Relaxed structures: Li2CuRhO4

In Li2CuRhO4, one Cu atom in 4 was replaced by Al or Au. All runs used one cell of 32 atoms, in which the atoms and the lattice relaxed.

Al substituting for Cu in Li2CuRhO4 (P2/m), 1 in 4, spin-polarized, relaxed in r2SCAN:
32
Lattice="2.3687 -2.823 -4.7698 -2.867 2.8551 -5.0104 5.2573 5.6977 0.2026" pbc="T T T"
O 0.423 1.492 -8.707
O 2.658 2.86 -8.449
Rh 0.991 0.071 -7.311
Rh 0.943 2.87 -7.289
Li 3.635 4.277 -7.232
O 1.787 -1.351 -6.169
O 1.841 1.483 -6.14
O -0.771 2.88 -6.13
O 4.557 2.937 -5.888
O 1.463 4.249 -5.871
O 4.586 5.685 -5.947
Li 2.455 0.057 -4.882
Cu -0.235 1.443 -4.913
Al -0.241 4.282 -4.904
Cu 4.989 1.443 -4.655
Li 2.298 2.829 -4.686
Cu 5.005 4.292 -4.683
Li 2.305 5.721 -4.693
O 0.196 -0.052 -3.68
O 0.289 2.91 -3.721
O 3.027 7.149 -3.46
O 2.913 1.402 -3.428
O 5.424 2.898 -3.418
O 2.966 4.236 -3.399
Li 1.168 1.459 -2.428
Li 1.217 4.249 -2.37
Rh 3.763 2.815 -2.257
Rh 3.821 5.703 -2.298
Li 6.375 4.306 -2.134
O 2.096 2.799 -1.077
O 4.615 4.258 -1.135
Li 0.079 -0.013 -0.106

Al substituting for Cu in Li2CuRhO4 (P2/m), 1 in 4, spin-polarized, relaxed in PBEsol (doubtful):
32
Lattice="2.3913 -2.8052 -4.7898 -2.8457 2.8454 -5.0121 5.2568 5.6678 0.1746" pbc="T T T"
O 0.46 1.489 -8.74
O 2.66 2.867 -8.477
Rh 1.026 0.08 -7.338
Rh 0.976 2.862 -7.314
Li 3.66 4.264 -7.301
Li 3.549 7.128 -7.152
Li 3.642 1.429 -7.146
O 1.816 -1.333 -6.186
O 1.908 1.485 -6.181
O -0.708 2.857 -6.151
O 4.653 5.699 -6.007
O 4.626 2.886 -5.929
O 1.492 4.234 -5.887
Li 2.44 0.071 -4.883
Cu -0.217 1.442 -4.93
Al -0.22 4.264 -4.919
Cu 5.014 1.437 -4.685
Li 2.358 2.807 -4.732
Cu 5.027 4.273 -4.72
Li 2.373 5.714 -4.748
O 0.172 -0.008 -3.686
O 0.276 2.874 -3.734
O 2.992 7.12 -3.481
O 2.889 1.393 -3.434
O 5.402 2.848 -3.433
O 2.982 4.212 -3.429
Li 1.156 1.45 -2.469
Rh 3.771 2.798 -2.278
Rh 3.832 5.676 -2.325
O 4.672 4.231 -1.17
O 2.13 2.81 -1.091
Li 0.033 -0.031 -0.077

Au substituting for Cu in Li2CuRhO4 (P2/m), 1 in 4, spin-polarized, relaxed in r2SCAN:
32
Lattice="2.7456 -2.8479 -5.1069 -2.6135 2.8554 -4.9981 5.3631 5.7077 -0.1175" pbc="T T T"
Li 5.463 5.714 -10.173
O 3.041 2.905 -8.827
O 0.469 1.384 -8.607
Li 4.147 4.287 -7.654
Rh 1.414 -0.063 -7.57
Li 4.12 1.444 -7.63
Rh 1.44 2.859 -7.609
O 2.412 4.334 -6.611
O 2.412 -1.467 -6.485
O 2.319 1.4 -6.516
O -0.161 2.813 -6.392
O 5.223 2.911 -6.445
O 5.202 5.635 -6.442
Cu 5.446 1.486 -5.157
Li 2.776 2.869 -5.154
Cu 5.429 4.285 -5.169
Li 2.781 5.712 -5.162
Li 2.718 -0.007 -5.066
Cu 0.048 1.377 -5.064
Au 0.068 4.283 -5.056
O 5.655 2.935 -3.896
O 0.271 -0.049 -3.775
O 3.175 1.462 -3.704
O 0.263 2.791 -3.72
O 3.082 4.329 -3.736
O 3.113 7.1 -3.728
Rh 4.081 2.926 -2.65
Li 6.71 4.283 -2.684
Li 1.374 1.419 -2.59
Rh 4.056 5.709 -2.615
O 4.998 4.318 -1.503
O 2.486 2.919 -1.394

Au substituting for Cu in Li2CuRhO4 (P2/m), 1 in 4, spin-polarized, relaxed in PBEsol:
32
Lattice="2.7904 -2.8456 -5.1627 -2.5356 2.853 -4.9878 5.3317 5.7045 -0.1835" pbc="T T T"
Li 5.557 5.708 -10.297
O 3.079 2.913 -8.901
O 0.556 1.387 -8.656
Li 4.197 1.452 -7.693
Rh 1.525 2.857 -7.66
Li 4.21 4.293 -7.744
Rh 1.5 -0.057 -7.628
O 2.493 4.327 -6.664
O 2.502 -1.459 -6.56
O 2.434 1.398 -6.595
O 5.325 2.892 -6.542
O 5.307 5.652 -6.543
O -0.029 2.801 -6.419
Cu 5.458 4.283 -5.258
Cu 5.474 1.482 -5.244
Li 2.818 2.862 -5.201
Li 2.824 5.711 -5.206
Li 2.767 -0.001 -5.131
Cu 0.111 1.379 -5.088
Au 0.13 4.28 -5.078
O 5.609 2.914 -3.973
O 0.26 -0.031 -3.79
O 3.083 4.32 -3.772
O 3.097 7.099 -3.762
O 3.151 1.463 -3.737
O 0.258 2.78 -3.743
Li 6.707 4.273 -2.771
Rh 4.086 2.918 -2.704
Rh 4.063 5.706 -2.676
Li 1.388 1.409 -2.639
O 5.029 4.313 -1.591
O 2.536 2.927 -1.426
